Trigonal ZnSiCS from first principles

ZnSiCS was modelled from CdSiCS (P3m1; itself made from GaN by substitution) by replacing Cd by Zn.

We optimised the atoms and lattice with plane-wave PBEsol in VASP, keeping the symmetry. We then ran G0W0@PBE (VASP) and r2SCAN (Quantum ESPRESSO) on the result. For comparison we relaxed it with the machine-learned potential MACE-MPA-0.

Computing times, on virtual CPUs of a shared server
Method | k-points | One run
PBEsol (VASP) | 10×10×5 | not given
r2SCAN (Quantum ESPRESSO) | 10×10×5 | 3.8 min on 1 CPU
HSE06@PBE (GPAW) | 6×6×3 | not given
G0W0@PBE (VASP) | 5×5×2 | not given
MACE-MPA-0 | n/a | under 1 s on 1 CPU
One run is the wall time to compute the 4-atom cell from scratch, at fixed geometry with those k-points, plus any analysis of its bands, orbitals and charges, which differs between methods.

The G0W0@PBE k-mesh misses a band edge, which was reached by a step of 0.48 eV along the PBEsol bands. The formation energy's elemental references include diamond-cubic C and the S8 molecule. In PBEsol, the conduction edge lies off the points of symmetry and was only roughly located, which at times puts the electron mass 10% or more off.

The crystal is trigonal (P3m1). Its primitive cell in POSCAR format:
ZnSiCS
1.0
0 1.6452 -2.8495
0 1.6452 2.8495
5.9015 0 0
C Si S Zn
1 1 1 1
Direct
0 0 0.8909
0.6667 0.3333 0.9674
0.6667 0.3333 0.3419
0 0 0.5499

Zn has 1 C at 2.01 and 3 S at 2.26 Å; Si has 3 C at 1.95 and 1 S at 2.21 Å.

Band gap (eV): PBEsol gives 1.28, G0W0@PBE gives 2.37, r2SCAN gives 1.74
Formation energy (eV/atom): PBEsol gives −0.194, MACE-MPA-0 gives −0.112
Volume per atom (Å³): PBEsol gives 13.83, MACE-MPA-0 gives 14.54
Mean static permittivity: PBEsol gives 11.0
Bulk modulus (GPa): PBEsol gives 137, MACE-MPA-0 gives 111
Harmonic-mean electron mass (m_e): PBEsol gives 0.361, r2SCAN gives 0.357
Harmonic-mean hole mass (m_e): PBEsol gives 0.55, r2SCAN gives 0.56

In PBEsol the gap is indirect; the valence edge is mainly S p.

At 0 K, PBEsol finds no imaginary vibration at the zone centre.